Relaxed structures: Y2SnC

Films of Y2SnC with (11-20) faces were cut to different thicknesses. Each has the bulk's composition, and bare surfaces. Indices refer to the conventional cell of the ordered crystal (R-3m). The in-plane lattice was held at the bulk's, and all atoms relaxed.

Y2SnC (R-3m), relaxed in PBEsol:
{"group": "R-3m", "cell": {"a": 3.583, "c": 23.503}, "sites": [["C", "3b", 0, 0, 0.5], ["Sn", "3a", 0, 0, 0], ["Y", "6c", 0, 0, 0.2235]]}

Y2SnC (R-3m), relaxed in r2SCAN+D3(BJ):
{"group": "R-3m", "cell": {"a": 3.618, "c": 23.464}, "sites": [["C", "3b", 0, 0, 0.5], ["Sn", "3a", 0, 0, 0], ["Y", "6c", 0, 0, 0.2238]]}

The (11-20) surface of Y2SnC (R-3m), 3.6 Å film, relaxed in r2SCAN:
8
Lattice="8.1315 -0.0239 0 -1.6074 6.0881 0 0 0 14.7914" pbc="T T F"
Y 2.324 1.286 6.503
Y 4.2 4.779 6.503
Sn -0.804 3.044 6.672
C 4.066 -0.012 7.227
C 3.262 3.032 7.565
Sn 0 0 8.12
Y 5.004 1.735 8.288
Y 1.52 4.33 8.288

The (11-20) surface of Y2SnC (R-3m), 3.6 Å film, relaxed in PBEsol:
8
Lattice="8.1028 0 0 -1.5841 5.9999 0 0 0 14.7914" pbc="T T F"
Y 2.323 1.276 6.495
Y 4.195 4.724 6.495
Sn -0.792 3 6.706
C 4.051 0 7.228
C 3.259 3 7.563
Sn 0 0 8.085
Y 4.987 1.724 8.297
Y 1.531 4.276 8.297

The (11-20) surface of Y2SnC (R-3m), 3.6 Å film, relaxed in r2SCAN+D3(BJ):
8
Lattice="8.0965 -0.0227 0 -1.5997 6.0589 0 0 0 14.7914" pbc="T T F"
Y 2.31 1.276 6.497
Y 4.187 4.761 6.497
Sn -0.8 3.029 6.646
C 4.048 -0.011 7.232
C 3.248 3.018 7.56
Sn 0 0 8.145
Y 4.987 1.731 8.295
Y 1.51 4.305 8.295

The (11-20) surface of Y2SnC (R-3m), 5.4 Å film, relaxed in r2SCAN:
12
Lattice="8.1315 -0.0239 0 -1.6074 6.0881 0 0 0 16.5827" pbc="T T F"
Y 2.288 1.468 6.548
Y 4.236 4.596 6.548
C 4.066 -0.012 6.693
Sn -0.804 3.044 6.749
Sn 0 0 8.291
Y 5.09 1.384 8.291
C 3.262 3.032 8.291
Y 1.434 4.68 8.291
Sn -0.804 3.044 9.833
C 4.066 -0.012 9.89
Y 2.288 1.468 10.035
Y 4.236 4.596 10.035

The (11-20) surface of Y2SnC (R-3m), 5.4 Å film, relaxed in PBEsol:
12
Lattice="8.1028 0 0 -1.5841 5.9999 0 0 0 16.5827" pbc="T T F"
Y 2.283 1.482 6.57
Y 4.235 4.518 6.57
C 4.051 0 6.715
Sn -0.792 3 6.771
Sn 0 0 8.291
Y 5.083 1.368 8.291
C 3.259 3 8.291
Y 1.435 4.632 8.291
Sn -0.792 3 9.812
C 4.051 0 9.867
Y 2.283 1.482 10.013
Y 4.235 4.518 10.013

The (11-20) surface of Y2SnC (R-3m), 5.4 Å film, relaxed in r2SCAN+D3(BJ):
12
Lattice="8.0965 -0.0227 0 -1.5997 6.0589 0 0 0 16.5827" pbc="T T F"
Y 2.271 1.465 6.545
Y 4.226 4.572 6.545
C 4.048 -0.011 6.689
Sn -0.8 3.029 6.747
Sn 0 0 8.291
Y 5.069 1.378 8.291
C 3.248 3.018 8.291
Y 1.428 4.659 8.291
Sn -0.8 3.029 9.835
C 4.048 -0.011 9.893
Y 2.271 1.465 10.038
Y 4.226 4.572 10.038

The (11-20) surface of Y2SnC (R-3m), 7.2 Å film, relaxed in r2SCAN:
16
Lattice="8.1315 -0.0239 0 -1.6074 6.0881 0 0 0 18.3741" pbc="T T F"
Y 2.305 1.481 6.533
Y 4.219 4.583 6.533
C 4.066 -0.012 6.833
Sn -0.804 3.044 6.943
C 3.262 3.032 8.01
Sn 0 0 8.237
Y 5.085 1.407 8.296
Y 1.439 4.657 8.296
Y 2.242 1.613 10.078
Sn -0.804 3.044 10.137
Y 4.282 4.451 10.078
C 4.066 -0.012 10.364
Sn 0 0 11.431
C 3.262 3.032 11.541
Y 5.023 1.539 11.841
Y 1.501 4.525 11.841

The (11-20) surface of Y2SnC (R-3m), 7.2 Å film, relaxed in PBEsol:
16
Lattice="8.1028 0 0 -1.5841 5.9999 0 0 0 18.3741" pbc="T T F"
Y 2.306 1.482 6.555
Y 4.212 4.518 6.555
C 4.051 0 6.862
Sn -0.792 3 6.985
C 3.259 3 8.036
Sn 0 0 8.236
Y 5.074 1.392 8.328
Y 1.445 4.608 8.328
Y 2.237 1.608 10.046
Y 4.281 4.392 10.046
Sn -0.792 3 10.138
C 4.051 0 10.339
Sn 0 0 11.389
C 3.259 3 11.512
Y 5.004 1.518 11.819
Y 1.514 4.482 11.819

The (11-20) surface of Y2SnC (R-3m), 7.2 Å film, relaxed in r2SCAN+D3(BJ):
16
Lattice="8.0965 -0.0227 0 -1.5997 6.0589 0 0 0 18.3741" pbc="T T F"
Y 2.289 1.476 6.53
Y 4.208 4.56 6.53
C 4.048 -0.011 6.829
Sn -0.8 3.029 6.931
C 3.248 3.018 8.015
Sn 0 0 8.238
Y 5.066 1.399 8.299
Y 1.431 4.637 8.299
Y 2.231 1.608 10.075
Sn -0.8 3.029 10.136
Y 4.266 4.429 10.075
C 4.048 -0.011 10.359
Sn 0 0 11.443
C 3.248 3.018 11.545
Y 5.008 1.531 11.845
Y 1.489 4.505 11.845
